Computed properties of HfNbFe4 (F-43m)

This crystal was derived from ZrNbFe4 (F-43m) by replacing Zr by Hf.

How was it computed?
PBE: plane-wave DFT (VASP), gave the structure
SevenNet-0: machine-learned potential, relaxed for itself
LAK: meta-GGA DFT (VASP), at the PBE geometry

Computing times, on virtual CPUs of a shared server
Method | k-points | One run
PBE (VASP) | 10×10×10 | 2.7 min on 2 CPUs
LAK (VASP) | 10×10×10 | 5 min on 4 CPUs
SevenNet-0 | n/a | under 1 s on 1 CPU
One run is the wall time to compute the 6-atom cell from scratch, at fixed geometry with those k-points, plus any analysis of its bands, orbitals and charges, which differs between methods.

The density of states is a broadened average over interpolated bands, and can be 20% or more from the value at the Fermi level itself. Bulk HfNbFe4 was computed with parallel spins. At its relaxed geometry under PBE, the lower of two antiparallel starts ends about 35 meV per magnetic atom higher, and no other order was tried.

Where are the atoms?
Cubic, F-43m (No. 216), with a = 6.891 Å
Fe 16e (0.125, 0.125, 0.875)
Hf 4c (1/4, 1/4, 1/4)
Nb 4b (0, 0, 1/2)

What does the calculation predict?
Property | Method and value
Formation energy (eV/atom) | PBE gives −0.236, SevenNet-0 gives −0.302
Spin moment per atom (μB) | PBE gives 0.97, LAK gives 1.30
Volume per atom (Å³) | PBE gives 13.64, SevenNet-0 gives 13.81
Bulk modulus (GPa) | SevenNet-0 gives 150
Density of states at E_F (states/eV per atom) | PBE gives 1.12, LAK gives 0.68

It has no band gap in PBE, and the states at the Fermi level are mainly Fe d.

What is known of its stability?
At 0 K, SevenNet-0 finds no imaginary vibration in a supercell of 48 atoms.